Relaxed structures: RbKLa2Te4

In RbKLa2Te4, every Te atom was replaced by S or Se. Each began in the structure of RbKLa2Te4, and the atoms and the lattice relaxed within its symmetry.

RbKLa2Se4 (C2/m), held on the lattice of RbKLa2Te4, relaxed in PBE (Quantum ESPRESSO):
{"group": "C2/m", "cell": {"a": 16.993, "b": 4.736, "c": 8.201, "beta": 99.21}, "sites": [["K", "2a", 0, 0, 0], ["La", "4i", 0.2499, 0.5, 0.2492], ["Rb", "2d", 0, 0.5, 0.5], ["Se", "4i", 0.1559, 0.5, 0.8875], ["Se", "4i", 0.1575, 0, 0.3839]]}
